Relaxed structures: RuPt3Al4

In RuPt3Al4, every Pt atom was replaced by Co, Rh or Au. Each began in the structure of RuPt3Al4, and the atoms and the lattice relaxed within its symmetry.

RuPt3Al4 (P4/mmm), relaxed in LDA (our DFT code):
{"group": "P4/mmm", "cell": {"a": 4.057, "c": 6.627}, "sites": [["Al", "4i", 0, 0.5, 0.2411], ["Pt", "1b", 0, 0, 0.5], ["Pt", "1c", 0.5, 0.5, 0], ["Pt", "1d", 0.5, 0.5, 0.5], ["Ru", "1a", 0, 0, 0]]}

RuPt3Al4 (P4/mmm), relaxed in optPBE-vdW (VASP):
{"group": "P4/mmm", "cell": {"a": 4.15, "c": 6.719}, "sites": [["Al", "4i", 0, 0.5, 0.2415], ["Pt", "1b", 0, 0, 0.5], ["Pt", "1c", 0.5, 0.5, 0], ["Pt", "1d", 0.5, 0.5, 0.5], ["Ru", "1a", 0, 0, 0]]}

RuCo3Al4 (P4/mmm), relaxed in r2SCAN (our DFT code):
{"group": "P4/mmm", "cell": {"a": 4.057, "c": 5.745}, "sites": [["Al", "4i", 0, 0.5, 0.2534], ["Co", "1b", 0, 0, 0.5], ["Co", "1c", 0.5, 0.5, 0], ["Co", "1d", 0.5, 0.5, 0.5], ["Ru", "1a", 0, 0, 0]]}

RuCo3Al4 (P4/mmm), relaxed in PBEsol (VASP):
{"group": "P4/mmm", "cell": {"a": 4.053, "c": 5.739}, "sites": [["Al", "4i", 0, 0.5, 0.2541], ["Co", "1b", 0, 0, 0.5], ["Co", "1c", 0.5, 0.5, 0], ["Co", "1d", 0.5, 0.5, 0.5], ["Ru", "1a", 0, 0, 0]]}

RuCo3Al4 (P4/mmm), relaxed in LDA (our DFT code):
{"group": "P4/mmm", "cell": {"a": 4.014, "c": 5.687}, "sites": [["Al", "4i", 0, 0.5, 0.2545], ["Co", "1b", 0, 0, 0.5], ["Co", "1c", 0.5, 0.5, 0], ["Co", "1d", 0.5, 0.5, 0.5], ["Ru", "1a", 0, 0, 0]]}

RuCo3Al4 (P4/mmm), relaxed in optPBE-vdW (VASP):
{"group": "P4/mmm", "cell": {"a": 4.1, "c": 5.803}, "sites": [["Al", "4i", 0, 0.5, 0.2539], ["Co", "1b", 0, 0, 0.5], ["Co", "1c", 0.5, 0.5, 0], ["Co", "1d", 0.5, 0.5, 0.5], ["Ru", "1a", 0, 0, 0]]}

RuCo3Al4 (P4/mmm), relaxed in HSE06 (our DFT code):
{"group": "P4/mmm", "cell": {"a": 4.042, "c": 5.722}, "sites": [["Al", "4i", 0, 0.5, 0.2523], ["Co", "1b", 0, 0, 0.5], ["Co", "1c", 0.5, 0.5, 0], ["Co", "1d", 0.5, 0.5, 0.5], ["Ru", "1a", 0, 0, 0]]}

RuRh3Al4 (P4/mmm), relaxed in PBEsol (VASP):
{"group": "P4/mmm", "cell": {"a": 4.199, "c": 5.943}, "sites": [["Al", "4i", 0, 0.5, 0.2463], ["Rh", "1b", 0, 0, 0.5], ["Rh", "1c", 0.5, 0.5, 0], ["Rh", "1d", 0.5, 0.5, 0.5], ["Ru", "1a", 0, 0, 0]]}

RuRh3Al4 (P4/mmm), relaxed in LDA (our DFT code):
{"group": "P4/mmm", "cell": {"a": 4.166, "c": 5.896}, "sites": [["Al", "4i", 0, 0.5, 0.2464], ["Rh", "1b", 0, 0, 0.5], ["Rh", "1c", 0.5, 0.5, 0], ["Rh", "1d", 0.5, 0.5, 0.5], ["Ru", "1a", 0, 0, 0]]}

RuRh3Al4 (P4/mmm), relaxed in optPBE-vdW (VASP):
{"group": "P4/mmm", "cell": {"a": 4.247, "c": 6.013}, "sites": [["Al", "4i", 0, 0.5, 0.2461], ["Rh", "1b", 0, 0, 0.5], ["Rh", "1c", 0.5, 0.5, 0], ["Rh", "1d", 0.5, 0.5, 0.5], ["Ru", "1a", 0, 0, 0]]}

RuRh3Al4 (P4/mmm), relaxed in HSE06 (our DFT code):
{"group": "P4/mmm", "cell": {"a": 4.195, "c": 5.929}, "sites": [["Al", "4i", 0, 0.5, 0.2454], ["Rh", "1b", 0, 0, 0.5], ["Rh", "1c", 0.5, 0.5, 0], ["Rh", "1d", 0.5, 0.5, 0.5], ["Ru", "1a", 0, 0, 0]]}

RuAu3Al4 (P4/mmm), unstable to distortion according to a learned potential, relaxed in PBEsol (VASP):
{"group": "P4/mmm", "cell": {"a": 4.271, "c": 6.606}, "sites": [["Al", "4i", 0, 0.5, 0.2387], ["Au", "1b", 0, 0, 0.5], ["Au", "1c", 0.5, 0.5, 0], ["Au", "1d", 0.5, 0.5, 0.5], ["Ru", "1a", 0, 0, 0]]}

RuAu3Al4 (P4/mmm), unstable to distortion according to a learned potential, relaxed in LDA (our DFT code):
{"group": "P4/mmm", "cell": {"a": 4.232, "c": 6.575}, "sites": [["Al", "4i", 0, 0.5, 0.2387], ["Au", "1b", 0, 0, 0.5], ["Au", "1c", 0.5, 0.5, 0], ["Au", "1d", 0.5, 0.5, 0.5], ["Ru", "1a", 0, 0, 0]]}

RuAu3Al4 (P4/mmm), unstable to distortion according to a learned potential, relaxed in optPBE-vdW (VASP):
{"group": "P4/mmm", "cell": {"a": 4.349, "c": 6.662}, "sites": [["Al", "4i", 0, 0.5, 0.2372], ["Au", "1b", 0, 0, 0.5], ["Au", "1c", 0.5, 0.5, 0], ["Au", "1d", 0.5, 0.5, 0.5], ["Ru", "1a", 0, 0, 0]]}

RuAu3Al4 (P4/mmm), unstable to distortion according to a learned potential, relaxed in HSE06 (our DFT code):
{"group": "P4/mmm", "cell": {"a": 4.216, "c": 6.841}, "sites": [["Al", "4i", 0, 0.5, 0.2374], ["Au", "1b", 0, 0, 0.5], ["Au", "1c", 0.5, 0.5, 0], ["Au", "1d", 0.5, 0.5, 0.5], ["Ru", "1a", 0, 0, 0]]}

RuAu3Al4 (P4/mmm), held on the lattice of RuPt3Al4, relaxed in r2SCAN (our DFT code):
{"group": "P4/mmm", "cell": {"a": 4.11, "c": 6.639}, "sites": [["Al", "4i", 0, 0.5, 0.2403], ["Au", "1b", 0, 0, 0.5], ["Au", "1c", 0.5, 0.5, 0], ["Au", "1d", 0.5, 0.5, 0.5], ["Ru", "1a", 0, 0, 0]]}

RuAu3Al4 (P4/mmm), held on the lattice of RuPt3Al4, relaxed in PBEsol (VASP):
{"group": "P4/mmm", "cell": {"a": 4.089, "c": 6.667}, "sites": [["Al", "4i", 0, 0.5, 0.2407], ["Au", "1b", 0, 0, 0.5], ["Au", "1c", 0.5, 0.5, 0], ["Au", "1d", 0.5, 0.5, 0.5], ["Ru", "1a", 0, 0, 0]]}

RuAu3Al4 (P4/mmm), held on the lattice of RuPt3Al4, relaxed in LDA (our DFT code):
{"group": "P4/mmm", "cell": {"a": 4.057, "c": 6.627}, "sites": [["Al", "4i", 0, 0.5, 0.2407], ["Au", "1b", 0, 0, 0.5], ["Au", "1c", 0.5, 0.5, 0], ["Au", "1d", 0.5, 0.5, 0.5], ["Ru", "1a", 0, 0, 0]]}

RuAu3Al4 (P4/mmm), held on the lattice of RuPt3Al4, relaxed in optPBE-vdW (VASP):
{"group": "P4/mmm", "cell": {"a": 4.15, "c": 6.719}, "sites": [["Al", "4i", 0, 0.5, 0.2399], ["Au", "1b", 0, 0, 0.5], ["Au", "1c", 0.5, 0.5, 0], ["Au", "1d", 0.5, 0.5, 0.5], ["Ru", "1a", 0, 0, 0]]}

RuAu3Al4 (P4/mmm), held on the lattice of RuPt3Al4, relaxed in HSE06 (our DFT code):
{"group": "P4/mmm", "cell": {"a": 4.083, "c": 6.697}, "sites": [["Al", "4i", 0, 0.5, 0.2398], ["Au", "1b", 0, 0, 0.5], ["Au", "1c", 0.5, 0.5, 0], ["Au", "1d", 0.5, 0.5, 0.5], ["Ru", "1a", 0, 0, 0]]}
